Relaxed structures: Zr3TaS8

One point defect at a time was put into Zr3TaS8: S vacancy (next to 1 Ta and 2 Zr); S interstitial; C interstitial. The perfect cell has 24 atoms. Its lattice was held, and the atoms relaxed.

Zr3TaS8 (R-3m), relaxed in rVV10:
{"group": "R-3m", "cell": {"a": 7.252, "c": 17.841}, "sites": [["S", "6c", 0, 0, 0.2504], ["S", "18h", 0.0117, 0.5059, 0.2496], ["Ta", "3b", 0, 0, 0.5], ["Zr", "9d", 0, 0.5, 0.5]]}

A neutral S vacancy (next to 1 Ta and 2 Zr) in Zr3TaS8 (R-3m), 24-atom cell, relaxed in r2SCAN+D3(BJ):
23
Lattice="6.2178 -3.59 0.0674 6.2178 3.59 0.0674 -2.2015 -3.59 11.8625" pbc="T T T"
Zr 9.29 -1.793 0.104
Zr 12.398 0 0.134
Zr 9.29 1.793 0.104
S 5.176 -1.732 1.515
S 2.015 0 1.508
S 5.176 1.732 1.515
S 8.162 0 1.55
S 9.284 -1.85 4.53
S 3.067 -1.74 4.462
S 6.135 0 4.539
Zr 8.212 0 5.931
Zr 4.98 -1.614 6.14
Ta 2.457 0 6.05
Zr 4.98 1.614 6.14
S 1.018 -1.635 7.198
S 7.235 -1.955 7.266
S 4.078 -3.59 7.395
S 4.124 0 7.802
S 1.997 -3.59 10.445
S 5.005 -5.312 10.482
S 8.136 -3.59 10.498
S 5.005 -1.868 10.482
Ta 3.985 -3.59 11.917

A neutral S vacancy (next to 1 Ta and 2 Zr) in Zr3TaS8 (R-3m), 24-atom cell, relaxed in rVV10:
23
Lattice="6.2805 -3.6262 0.0681 6.2805 3.6262 0.0681 -2.2224 -3.6262 11.8705" pbc="T T T"
Zr 9.391 -1.811 0.104
Zr 12.53 0 0.143
Zr 9.391 1.811 0.104
S 5.232 -1.753 1.538
S 2.044 0 1.526
S 5.232 1.753 1.538
S 8.255 0 1.57
S 3.087 -1.755 4.445
S 9.368 -1.871 4.513
S 6.188 0 4.528
Zr 8.298 0 5.929
Zr 5.038 -1.642 6.141
Ta 2.457 0 6.052
Zr 5.038 1.642 6.141
S 1.018 -1.654 7.227
S 7.298 -1.972 7.295
S 4.11 -3.626 7.42
S 4.152 0 7.803
S 2.021 -3.626 10.432
S 5.065 -5.371 10.472
S 8.227 -3.626 10.492
S 5.065 -1.882 10.472
Ta 4.034 -3.626 11.926

A neutral S interstitial in Zr3TaS8 (R-3m), 24-atom cell, relaxed in r2SCAN+D3(BJ):
25
Lattice="6.2178 -3.59 0.0674 6.2178 3.59 0.0674 -2.2015 -3.59 11.8625" pbc="T T T"
S 5.269 -1.822 1.417
S 2.124 -0.111 1.408
S 5.274 1.61 1.409
S 8.254 -0.107 1.466
S 4.874 -3.825 4.054
S 6.741 -3.002 4.232
S 2.778 -1.597 4.625
S 6.092 0.172 4.573
S 9.022 -1.83 4.732
Zr 5.029 -1.865 5.736
Zr 1.849 -3.495 6.128
Zr 11.163 -1.784 6.139
Ta 8.253 -3.503 6.298
S 3.999 -3.461 7.464
S 6.994 -1.79 7.515
S 0.802 -1.621 7.478
S 3.979 -0.028 7.531
S 5.094 -5.426 10.389
S 2.086 -3.695 10.355
S 8.234 -3.694 10.416
S 5.095 -1.959 10.387
Ta 4.083 -3.693 11.807
Zr 0.972 -1.899 11.818
Zr 4.081 -0.106 11.836
Zr 7.188 -1.905 11.878

A neutral S interstitial in Zr3TaS8 (R-3m), 24-atom cell, relaxed in rVV10:
25
Lattice="6.2805 -3.6262 0.0681 6.2805 3.6262 0.0681 -2.2224 -3.6262 11.8705" pbc="T T T"
S 5.327 -1.842 1.431
S 2.152 -0.115 1.424
S 5.334 1.625 1.426
S 8.346 -0.108 1.486
S 4.9 -3.862 4.028
S 6.795 -3.038 4.217
S 2.797 -1.61 4.616
S 6.154 0.177 4.561
S 9.102 -1.853 4.725
Zr 5.07 -1.881 5.732
Zr 1.862 -3.533 6.146
Zr 11.276 -1.798 6.139
Ta 8.344 -3.539 6.326
S 4.04 -3.491 7.482
S 7.056 -1.804 7.541
S 0.802 -1.64 7.505
S 4.027 -0.021 7.563
S 2.109 -3.732 10.342
S 5.158 -5.487 10.378
S 8.323 -3.734 10.412
S 5.157 -1.975 10.374
Ta 4.131 -3.733 11.806
Zr 0.99 -1.919 11.832
Zr 4.131 -0.109 11.842
Zr 7.268 -1.927 11.887

A neutral C interstitial in Zr3TaS8 (R-3m), 24-atom cell, relaxed in r2SCAN+D3(BJ):
25
Lattice="6.2178 -3.59 0.0674 6.2178 3.59 0.0674 -2.2015 -3.59 11.8625" pbc="T T T"
Zr 9.386 -1.691 0.118
Ta 6.275 0.099 0.101
S 5.259 -1.634 1.503
S 2.111 0.093 1.477
S 8.259 0.106 1.544
S 5.265 1.835 1.511
S 6.186 -3.471 4.347
S 3.158 -1.723 4.314
S 9.366 -1.643 4.533
S 6.235 0.113 4.488
Ta 1.973 -0.068 5.626
Zr 5.2 -1.653 5.916
Zr 5.23 -5.258 6.003
Zr 2.062 -3.429 5.968
C 1.19 -1.401 6.813
S 3.913 0.037 7.242
S 7.285 -1.91 7.279
S 4.131 -3.475 7.43
S 0.574 -2.447 7.932
S 5.072 -5.203 10.506
S 2.115 -3.496 10.474
S 8.227 -3.504 10.482
S 5.085 -1.767 10.477
Zr 4.076 -7.079 11.908
Zr 0.966 -5.282 11.874

A neutral C interstitial in Zr3TaS8 (R-3m), 24-atom cell, relaxed in rVV10:
25
Lattice="6.2805 -3.6262 0.0681 6.2805 3.6262 0.0681 -2.2224 -3.6262 11.8705" pbc="T T T"
Zr 9.487 -1.698 0.123
Ta 6.342 0.108 0.112
S 5.313 -1.648 1.521
S 2.136 0.101 1.488
S 5.322 1.87 1.532
S 8.355 0.119 1.564
S 6.241 -3.509 4.335
S 3.192 -1.748 4.302
S 9.457 -1.667 4.515
S 6.291 0.101 4.48
Ta 1.987 -0.08 5.622
Zr 5.251 -1.673 5.938
Zr 5.273 -5.318 6.001
Zr 2.082 -3.476 5.966
C 1.195 -1.429 6.827
S 7.356 -1.937 7.308
S 3.948 0.031 7.271
S 4.165 -3.525 7.451
S 0.577 -2.477 7.959
S 5.13 -5.245 10.497
S 2.143 -3.521 10.464
S 8.316 -3.532 10.468
S 5.143 -1.774 10.461
Zr 4.126 -7.141 11.905
Zr 0.981 -5.325 11.871
